Relaxed structures: K6MnO4

In K6MnO4, the spins of the Mn atoms were started parallel, alternating in sign from one plane of Mn to the next, or absent. Indices refer to the conventional cell of the ordered crystal (P63mc). The atoms, the lattice and the sizes of the moments relaxed in each state.

K6MnO4 (P63mc), spins ferromagnetic, relaxed in PBEsol (Quantum ESPRESSO):
{"group": "P6_3mc", "cell": {"a": 8.453, "c": 6.514}, "sites": [["K", "6c", 0.0732, 0.5366, 0.1432], ["K", "6c", 0.1443, 0.2885, 0.4714], ["Mn", "2b", "1/3", "2/3", 0.7513], ["O", "2b", "1/3", "2/3", 0.4431], ["O", "6c", 0.2022, 0.4045, 0.8517]]}

K6MnO4 (P63mc), spins alternating (0001) planes, relaxed in PBEsol (Quantum ESPRESSO):
{"group": "P6_3mc", "cell": {"a": 8.449, "c": 6.519}, "sites": [["K", "6c", 0.0731, 0.5365, 0.1429], ["K", "6c", 0.1439, 0.2879, 0.4716], ["Mn", "2b", "1/3", "2/3", 0.7514], ["O", "2b", "1/3", "2/3", 0.4435], ["O", "6c", 0.2018, 0.4035, 0.8516]]}
